Crystal record: La10Co2InSn (I4/mmm)

La10Co2InSn was derived from La5CoSn (P4/mmm) by replacing 50% of the Sn by In in an ordered pattern.

How was it computed?
We optimised the atoms and lattice with plane-wave r2SCAN in VASP, keeping the symmetry. For comparison we relaxed it with PBEsol (VASP), the machine-learned potential SevenNet-l3i5 and SG4 (VASP).

Computing times, on virtual CPUs of a shared AMD EPYC server
Method | k-points | One run
r2SCAN (VASP) | 5×5×5 | 8 min on 16 CPUs
PBEsol (VASP) | 5×5×5 | 2.5 min on 16 CPUs
SG4 (VASP) | 5×5×5 | 3.3 min on 16 CPUs
SevenNet-l3i5 | n/a | under 1 s on 1 CPU
One run is the wall time to compute the 14-atom cell from scratch, at fixed geometry with those k-points, plus any analysis of its bands, orbitals and charges, which differs between methods.

A machine-learned potential finds that this structure, once disturbed, distorts and gains at least 18 meV per atom. The properties listed below are for a state with no moment on Co. SG4 is a GGA for solids, built on the semiclassical atom's expansion to fourth order. The density of states is a broadened average over interpolated bands, and can be 20% or more from the value at the Fermi level itself.

Where are the atoms?
The crystal is tetragonal (I4/mmm). Its primitive cell in POSCAR format:
La10Co2InSn
1.0
5.0011 -5.0011 0
5.0011 5.0011 0
-5.0011 0 8.3192
Co In Sn La
2 1 1 10
Direct
0.25 0.25 0.5
0.75 0.75 0.5
0 0.5 0
0.5 0 0
0 0 0
0.5 0.5 0
0.4054 0.9054 0.3076
0.9022 0.4022 0.3076
0.5946 0.0946 0.6924
0.0978 0.5978 0.6924
0.9022 0.9054 0.3076
0.4054 0.4022 0.3076
0.0978 0.0946 0.6924
0.5946 0.5978 0.6924

What is known of its stability?
At 0 K, SevenNet-l3i5 finds it unstable, with imaginary vibration at the zone centre (down to 85i cm⁻¹).

What does the calculation predict?
Property | r2SCAN | PBEsol | SevenNet-l3i5 | SG4
Formation energy (eV/atom) | −0.240 | −0.235 | −0.298 | n/a
Volume per atom (Å³) | 29.72 | 28.02 | 30.20 | 28.02
Density of states within 0.4 eV of E_F (states/eV per atom) | 1.11 | 1.18 | n/a | 1.17

It has no band gap in r2SCAN.